Relaxed structures: Al2CS

Films of Al2CS with (11-20) faces were cut to different thicknesses. Each has the bulk's composition, and bare surfaces. Indices refer to the conventional cell of the ordered crystal (R3m). The in-plane lattice was held at the bulk's, and all atoms relaxed.

Al2CS (R3m), relaxed in PBEsol (VASP):
{"group": "R3m", "cell": {"a": 3.399, "c": 18.892}, "sites": [["Al", "3a", 0, 0, 0.4195], ["Al", "3a", 0, 0, 0.5601], ["C", "3a", 0, 0, 0.0587], ["S", "3a", 0, 0, 0.9617]]}

The (11-20) surface of Al2CS (R3m), 5.1 Å film, relaxed in PBEsol (VASP):
12
Lattice="6.5962 0.0011 0 -1.7528 5.6208 0 0 0 16.3976" pbc="T T F"
S -0.141 2.898 6.427
Al 4.464 0.74 6.809
Al 0.646 5.023 6.871
C 5.038 2.539 7.456
S 0.584 0.13 8.199
Al 1.28 2.341 8.199
Al 3.46 3.495 8.199
C 3.722 5.368 8.199
C 5.038 2.539 8.942
Al 0.646 5.023 9.527
Al 4.464 0.74 9.588
S -0.141 2.898 9.971

The (11-20) surface of Al2CS (R3m), 6.8 Å film, relaxed in PBEsol (VASP):
16
Lattice="6.5962 0.0011 0 -1.7528 5.6208 0 0 0 18.0964" pbc="T T F"
S -0.223 3.012 6.165
C 4.845 2.45 6.659
Al 0.539 5.037 6.826
Al 4.508 0.604 6.934
Al 1.318 2.586 8.06
S 0.679 0.28 8.234
Al 3.869 3.255 8.185
C 3.839 5.263 8.218
Al 4.745 0.445 9.911
C 4.715 2.452 9.878
S -0.197 3.091 9.863
Al 0.442 5.397 10.037
Al 3.632 3.414 11.163
Al 1.415 2.226 11.271
C 3.968 5.261 11.437
S 0.653 0.202 11.931

The (11-20) surface of Al2CS (R3m), 8.5 Å film, relaxed in PBEsol (VASP):
20
Lattice="6.5962 0.0011 0 -1.7528 5.6208 0 0 0 19.7952" pbc="T T F"
S -0.183 2.97 6.205
C 4.866 2.478 6.74
Al 0.55 5.035 6.761
Al 4.48 0.627 6.967
Al 1.319 2.56 8.099
S 0.675 0.263 8.177
Al 3.855 3.283 8.236
C 3.832 5.275 8.238
Al 4.729 0.444 9.898
C 4.642 2.457 9.898
S -0.192 3.031 9.898
Al 0.468 5.306 9.898
S 0.675 0.263 11.619
Al 3.855 3.283 11.56
C 3.832 5.275 11.558
Al 1.319 2.56 11.696
Al 4.48 0.627 12.828
Al 0.55 5.035 13.035
C 4.866 2.478 13.055
S -0.183 2.97 13.59

The (11-20) surface of Al2CS (R3m), 10.2 Å film, relaxed in PBEsol (VASP):
24
Lattice="6.5962 0.0011 0 -1.7528 5.6208 0 0 0 21.494" pbc="T T F"
S -0.209 2.985 6.135
C 4.874 2.469 6.728
Al 0.533 5.03 6.743
Al 4.482 0.624 6.971
Al 1.326 2.549 8.011
S 0.671 0.252 8.18
Al 3.874 3.269 8.244
C 3.826 5.272 8.244
S -0.179 3.044 9.818
Al 4.737 0.45 9.944
C 4.67 2.465 9.91
Al 0.454 5.323 9.919
Al 1.331 2.512 11.575
Al 3.861 3.261 11.55
C 3.793 5.276 11.584
S 0.698 0.234 11.676
C 4.702 2.462 13.25
Al 4.751 0.459 13.25
S -0.205 3.062 13.314
Al 0.45 5.359 13.483
Al 3.606 3.434 14.523
Al 1.41 2.22 14.751
C 3.998 5.28 14.766
S 0.667 0.174 15.359
